Relaxed structures: Ti2TaNb8

Films of Ti2TaNb8 were cut with (001), (100) or (110) faces. Each has the bulk's composition, and bare surfaces. Indices refer to the conventional cell of the ordered crystal (C2/m). The in-plane lattice was held at the bulk's, and all atoms relaxed.

Ti2TaNb8 (C2/m), relaxed in PBEsol:
{"group": "C2/m", "cell": {"a": 13.299, "b": 4.659, "c": 7.074, "beta": 119.6}, "sites": [["Nb", "4i", 0.0409, 0.5, 0.7218], ["Nb", "4i", 0.0923, 0, 0.4596], ["Nb", "4i", 0.1341, 0.5, 0.1783], ["Nb", "4i", 0.1817, 0, 0.901], ["Ta", "2a", 0, 0, 0], ["Ti", "4i", 0.2299, 0.5, 0.6424]]}

Ti2TaNb8 (C2/m), relaxed in r2SCAN+D3(BJ)-ATM:
{"group": "C2/m", "cell": {"a": 13.449, "b": 4.699, "c": 7.097, "beta": 119.95}, "sites": [["Nb", "4i", 0.04, 0.5, 0.7204], ["Nb", "4i", 0.0933, 0, 0.461], ["Nb", "4i", 0.1339, 0.5, 0.1774], ["Nb", "4i", 0.1809, 0, 0.8994], ["Ta", "2a", 0, 0, 0], ["Ti", "4i", 0.2302, 0.5, 0.6458]]}

The (001) surface of Ti2TaNb8 (C2/m), 12.3 Å film, relaxed in r2SCAN:
22
Lattice="7.1513 0.0073 0 -1.5629 4.4549 0 0 0 24.8126" pbc="T T F"
Nb 2.584 3.408 6.818
Ti -0.027 2.492 7.312
Nb 4.427 1.553 7.709
Nb 1.982 0.695 8.2
Nb 4.841 4.2 8.643
Ta 2.213 3.278 9.411
Nb -0.401 2.361 9.907
Nb 4.148 1.455 10.451
Nb 1.521 0.533 11.016
Ti 4.437 4.058 11.568
Nb 1.864 3.156 12.183
Nb -0.72 2.249 12.629
Ti 3.859 1.354 13.245
Nb 1.186 0.416 13.796
Nb 4.148 3.957 14.362
Nb 1.545 3.044 14.905
Ta 6.082 2.134 15.402
Nb 3.455 1.212 16.17
Nb 0.725 0.254 16.612
Nb 3.869 3.859 17.103
Ti 1.172 2.913 17.501
Nb 5.711 2.004 17.994

The (001) surface of Ti2TaNb8 (C2/m), 12.3 Å film, relaxed in PBEsol:
22
Lattice="7.0462 0.0034 0 -1.5423 4.3961 0 0 0 24.8126" pbc="T T F"
Nb 2.532 3.357 6.846
Ti -0.025 2.46 7.283
Nb 4.385 1.538 7.719
Nb 1.939 0.68 8.214
Nb 4.779 4.145 8.67
Ta 2.183 3.234 9.418
Nb -0.392 2.331 9.905
Nb 4.097 1.437 10.465
Nb 1.493 0.524 11.013
Ti 4.386 4.007 11.577
Nb 1.836 3.113 12.164
Nb -0.712 2.219 12.649
Ti 3.784 1.328 13.236
Nb 1.173 0.412 13.799
Nb 4.074 3.898 14.348
Nb 1.517 3.001 14.908
Ta 5.988 2.101 15.394
Nb 3.392 1.19 16.143
Nb 0.727 0.255 16.598
Nb 3.786 3.797 17.094
Ti 1.15 2.872 17.529
Nb 5.639 1.978 17.967

The (001) surface of Ti2TaNb8 (C2/m), 12.3 Å film, relaxed in r2SCAN+D3(BJ)-ATM:
22
Lattice="7.1275 0.0094 0 -1.5563 4.4361 0 0 0 24.8126" pbc="T T F"
Nb 2.574 3.394 6.825
Ti -0.027 2.482 7.307
Nb 4.42 1.551 7.715
Nb 1.974 0.693 8.205
Nb 4.831 4.186 8.653
Ta 2.21 3.266 9.418
Nb -0.397 2.352 9.913
Nb 4.14 1.452 10.458
Nb 1.516 0.532 11.02
Ti 4.427 4.044 11.571
Nb 1.86 3.144 12.18
Nb -0.718 2.239 12.633
Ti 3.842 1.348 13.241
Nb 1.182 0.415 13.792
Nb 4.13 3.94 14.355
Nb 1.539 3.031 14.899
Ta 6.06 2.126 15.395
Nb 3.439 1.206 16.16
Nb 0.724 0.254 16.607
Nb 3.849 3.842 17.098
Ti 1.169 2.901 17.505
Nb 5.695 1.998 17.987

The (100) surface of Ti2TaNb8 (C2/m), 11.6 Å film, relaxed in r2SCAN:
22
Lattice="4.7211 0 0 0 7.1133 0 0 0 24.0921" pbc="T T F"
Ti 0 0.611 6.648
Nb 2.361 5.646 7.189
Nb 0 3.342 7.608
Nb 2.361 1.154 7.988
Nb 0 6.005 8.627
Ta 2.361 3.773 9.146
Nb 0 1.533 9.549
Nb 2.361 6.429 10.167
Nb 0 4.171 10.679
Nb 2.361 1.9 11.272
Ti 0 6.896 11.797
Ti 2.361 4.57 12.296
Nb 0 2.452 12.82
Nb 2.361 0.181 13.413
Nb 0 5.037 13.926
Nb 2.361 2.819 14.543
Ta 0 0.579 14.946
Nb 2.361 5.46 15.465
Nb 0 3.198 16.104
Nb 2.361 1.011 16.484
Nb 0 5.819 16.903
Ti 2.361 3.741 17.444

The (100) surface of Ti2TaNb8 (C2/m), 11.6 Å film, relaxed in PBEsol:
22
Lattice="4.6588 0 0 0 7.0753 0 0 0 24.0921" pbc="T T F"
Ti 0 0.633 6.697
Nb 2.329 5.639 7.224
Nb 0 3.33 7.645
Nb 2.329 1.158 8.033
Nb 0 5.986 8.659
Ta 2.329 3.761 9.168
Nb 0 1.532 9.587
Nb 2.329 6.402 10.187
Nb 0 4.156 10.697
Nb 2.329 1.905 11.276
Ti 0 6.842 11.803
Ti 2.329 4.563 12.289
Nb 0 2.424 12.816
Nb 2.329 0.173 13.395
Nb 0 5.002 13.905
Nb 2.329 2.797 14.505
Ta 0 0.568 14.924
Nb 2.329 5.419 15.433
Nb 0 3.171 16.059
Nb 2.329 0.999 16.447
Nb 0 5.765 16.868
Ti 2.329 3.696 17.395

The (100) surface of Ti2TaNb8 (C2/m), 11.6 Å film, relaxed in r2SCAN+D3(BJ)-ATM:
22
Lattice="4.7012 0 0 0 7.091 0 0 0 24.0921" pbc="T T F"
Ti 0 0.625 6.651
Nb 2.351 5.639 7.192
Nb 0 3.346 7.607
Nb 2.351 1.171 7.993
Nb 0 5.996 8.634
Ta 2.351 3.77 9.155
Nb 0 1.537 9.56
Nb 2.351 6.417 10.172
Nb 0 4.164 10.686
Nb 2.351 1.9 11.272
Ti 0 6.864 11.8
Ti 2.351 4.565 12.292
Nb 0 2.438 12.82
Nb 2.351 0.175 13.406
Nb 0 5.013 13.92
Nb 2.351 2.802 14.532
Ta 0 0.568 14.937
Nb 2.351 5.433 15.458
Nb 0 3.168 16.099
Nb 2.351 0.992 16.485
Nb 0 5.791 16.9
Ti 2.351 3.714 17.441

The (110) surface of Ti2TaNb8 (C2/m), 8.6 Å film, relaxed in r2SCAN:
22
Lattice="7.1133 -0.0479 0 -3.3337 6.3268 0 0 0 21.2904" pbc="T T F"
Nb 1.723 5.937 6.753
Nb 0.326 0.462 6.996
Ti 3.088 1.626 7.479
Nb 5.777 2.454 7.694
Nb 1.143 3.568 8.089
Ta 3.759 4.471 8.478
Nb -0.657 5.515 8.717
Nb 5.262 0.195 9.336
Ti 0.798 1.186 9.607
Nb 3.422 2.168 10.109
Nb -1.069 3.221 10.434
Nb 1.55 4.094 10.857
Nb 4.173 5.099 11.182
Ti -0.316 6.13 11.683
Nb 5.666 0.746 11.954
Nb 1.138 1.801 12.573
Ta 3.836 2.797 12.813
Nb -0.661 3.748 13.201
Nb 1.818 4.814 13.596
Ti -2.607 5.689 13.812
Nb 3.489 0.527 14.295
Nb 5.871 1.331 14.537

The (110) surface of Ti2TaNb8 (C2/m), 8.6 Å film, relaxed in PBEsol:
22
Lattice="7.0753 -0.0064 0 -3.2796 6.2365 0 0 0 21.2904" pbc="T T F"
Nb 1.717 5.882 6.792
Nb 0.326 0.489 7.055
Ti 3.078 1.615 7.5
Nb 5.752 2.454 7.741
Nb 1.172 3.532 8.114
Ta 3.772 4.45 8.49
Nb -0.625 5.452 8.747
Nb 5.232 0.22 9.348
Ti 0.795 1.173 9.645
Nb 3.404 2.163 10.106
Nb -1.045 3.174 10.44
Nb 1.566 4.063 10.85
Nb 4.192 5.067 11.185
Ti -0.274 6.064 11.645
Nb 5.644 0.774 11.942
Nb 1.146 1.784 12.543
Ta 3.825 2.78 12.801
Nb -0.651 3.705 13.176
Nb 1.844 4.776 13.549
Ti -2.557 5.622 13.79
Nb 3.475 0.511 14.235
Nb 5.879 1.348 14.498

The (110) surface of Ti2TaNb8 (C2/m), 8.6 Å film, relaxed in r2SCAN+D3(BJ)-ATM:
22
Lattice="7.0911 -0.0452 0 -3.321 6.3065 0 0 0 21.2904" pbc="T T F"
Nb 1.723 5.922 6.76
Nb 0.329 0.468 7
Ti 3.072 1.621 7.48
Nb 5.753 2.455 7.698
Nb 1.141 3.552 8.092
Ta 3.751 4.458 8.481
Nb -0.655 5.497 8.728
Nb 5.245 0.196 9.342
Ti 0.796 1.182 9.616
Nb 3.408 2.161 10.11
Nb -1.066 3.212 10.435
Nb 1.549 4.081 10.855
Nb 4.165 5.088 11.18
Ti -0.313 6.112 11.674
Nb 5.65 0.746 11.949
Nb 1.137 1.797 12.563
Ta 3.823 2.791 12.809
Nb -0.659 3.741 13.199
Nb 1.821 4.794 13.592
Ti -2.589 5.673 13.811
Nb 3.474 0.52 14.29
Nb 5.85 1.326 14.53
